Relaxed structures: Mg2Pd3Sn3

Films of Mg2Pd3Sn3 were cut with (11-20) or (10-11) faces. Each has the bulk's composition, and bare surfaces. Indices refer to the conventional cell of the ordered crystal (P63/mcm). The in-plane lattice was held at the bulk's, and all atoms relaxed.

Mg2Pd3Sn3 (P63/mcm), relaxed in PBEsol:
{"group": "P6_3/mcm", "cell": {"a": 7.895, "c": 5.697}, "sites": [["Mg", "4d", "1/3", "2/3", 0], ["Pd", "6g", 0, 0.3813, 0.25], ["Sn", "6g", 0, 0.2777, 0.75]]}

The (11-20) surface of Mg2Pd3Sn3 (P63/mcm), 7.9 Å film, relaxed in r2SCAN:
32
Lattice="5.7577 0 0 0 13.7488 0 0 0 20.4578" pbc="T T F"
Sn 4.318 0 6.464
Pd 1.439 4.487 6.989
Pd 1.439 9.262 6.989
Sn 4.318 5.238 7.187
Sn 4.318 8.511 7.187
Pd 1.439 0 7.621
Mg 0.015 2.366 8.059
Mg 2.864 2.366 8.059
Mg 0.015 11.383 8.059
Mg 2.864 11.383 8.059
Pd 4.318 0 9.157
Sn 1.439 4.976 9.457
Sn 1.439 8.772 9.457
Pd 4.318 4.244 9.789
Pd 4.318 9.505 9.789
Sn 1.439 0 10.21
Sn 4.318 6.874 10.247
Pd 1.439 2.63 10.669
Pd 1.439 11.118 10.669
Sn 4.318 1.898 11.001
Sn 4.318 11.851 11.001
Pd 1.439 6.874 11.301
Mg 2.894 4.509 12.399
Mg 5.742 4.509 12.399
Mg 2.894 9.24 12.399
Mg 5.742 9.24 12.399
Pd 4.318 6.874 12.837
Sn 1.439 1.637 13.271
Sn 1.439 12.112 13.271
Pd 4.318 2.387 13.469
Pd 4.318 11.361 13.469
Sn 1.439 6.874 13.994

The (11-20) surface of Mg2Pd3Sn3 (P63/mcm), 7.9 Å film, relaxed in PBEsol:
32
Lattice="5.6967 0 0 0 13.6743 0 0 0 20.4578" pbc="T T F"
Sn 4.272 0 6.376
Pd 1.424 4.492 7.027
Pd 1.424 9.182 7.027
Sn 4.272 5.228 7.238
Sn 4.272 8.446 7.238
Pd 1.424 0 7.557
Mg 0.017 2.36 8.051
Mg 2.831 2.36 8.051
Mg 0.017 11.315 8.051
Mg 2.831 11.315 8.051
Pd 4.272 0 9.047
Sn 1.424 5 9.49
Sn 1.424 8.674 9.49
Pd 4.272 4.209 9.822
Pd 4.272 9.465 9.822
Sn 1.424 0 10.148
Sn 4.272 6.837 10.31
Pd 1.424 2.628 10.636
Pd 1.424 11.046 10.636
Sn 4.272 1.837 10.968
Sn 4.272 11.837 10.968
Pd 1.424 6.837 11.411
Mg 2.865 4.477 12.407
Mg 5.68 4.477 12.407
Mg 2.865 9.197 12.407
Mg 5.68 9.197 12.407
Pd 4.272 6.837 12.901
Sn 1.424 1.609 13.22
Sn 1.424 12.066 13.22
Pd 4.272 2.345 13.431
Pd 4.272 11.33 13.431
Sn 1.424 6.837 14.082

The (10-11) surface of Mg2Pd3Sn3 (P63/mcm), 10.9 Å film, relaxed in r2SCAN:
40
Lattice="9.8061 0.0078 0 -3.2185 7.2561 0 0 0 23.6989" pbc="T T F"
Sn 0.24 1.365 6.484
Mg 3.326 1.811 7.039
Pd -1.255 6.656 7.033
Sn 6.328 0.934 7.549
Mg -1.541 3.587 7.511
Pd 5.407 3.374 7.907
Sn 1.12 5.996 7.993
Pd 1.127 3.318 8.201
Sn 6.228 5.906 8.191
Pd 8.66 1.146 9.111
Mg 1.665 0.796 9.258
Pd -1.089 5.343 9.604
Sn 3.37 3.417 9.696
Pd 4.357 0.854 9.933
Mg 6.654 3.328 10.166
Sn 3.555 7.041 10.561
Sn -0.044 3.124 10.656
Mg 6.553 6.724 11.262
Pd 4.614 4.709 11.65
Pd 1.99 1.771 11.849
Sn -0.112 6.509 11.849
Pd 7.856 1.806 12.049
Mg 5.062 1.721 12.437
Sn 2.353 4.187 13.043
Sn 6.839 4.156 13.138
Mg 4.293 6.623 13.533
Pd -2.137 6.657 13.766
Sn -0.156 1.853 14.003
Pd 1.409 6.451 14.095
Mg 2.931 1.357 14.441
Pd 4.564 3.671 14.588
Sn 5.887 1.412 15.508
Pd 1.422 3.449 15.498
Sn -0.558 5.251 15.706
Pd 8.314 0.322 15.792
Sn 6.287 5.257 16.15
Mg 3.014 5.607 16.188
Pd 3.766 0.199 16.666
Mg 1.064 0.807 16.66
Sn 3.465 2.796 17.215

The (10-11) surface of Mg2Pd3Sn3 (P63/mcm), 10.9 Å film, relaxed in PBEsol:
40
Lattice="9.7355 0 0 -3.2011 7.2168 0 0 0 23.6989" pbc="T T F"
Sn 0.123 1.311 6.543
Mg 3.236 1.776 7.03
Pd -1.341 6.581 7.095
Sn 6.299 0.884 7.546
Mg -1.593 3.605 7.49
Pd 5.321 3.298 7.921
Sn 1.047 5.944 8.045
Pd 1.039 3.27 8.226
Sn 6.058 5.841 8.251
Pd 8.583 1.151 9.181
Mg 1.637 0.783 9.286
Pd -1.177 5.293 9.644
Sn 3.292 3.424 9.684
Pd 4.329 0.882 9.911
Mg 6.59 3.211 10.159
Sn 3.487 6.942 10.576
Sn -0.043 3.134 10.71
Mg 6.496 6.691 11.285
Pd 4.608 4.63 11.642
Pd 1.984 1.737 11.849
Sn -0.107 6.451 11.849
Pd 7.814 1.734 12.057
Mg 5.019 1.718 12.414
Sn 2.309 4.178 12.989
Sn 6.852 4.116 13.123
Mg 4.335 6.529 13.54
Pd -2.157 6.641 13.788
Sn -0.144 1.899 14.015
Pd 1.47 6.467 14.055
Mg 2.924 1.354 14.413
Pd 4.524 3.669 14.518
Sn 5.943 1.472 15.448
Pd 1.482 3.467 15.473
Sn -0.505 5.255 15.654
Pd 8.323 0.312 15.778
Sn 6.255 5.183 16.153
Mg 3 5.643 16.209
Pd 3.827 0.236 16.604
Mg 1.115 0.835 16.669
Sn 3.549 2.831 17.156
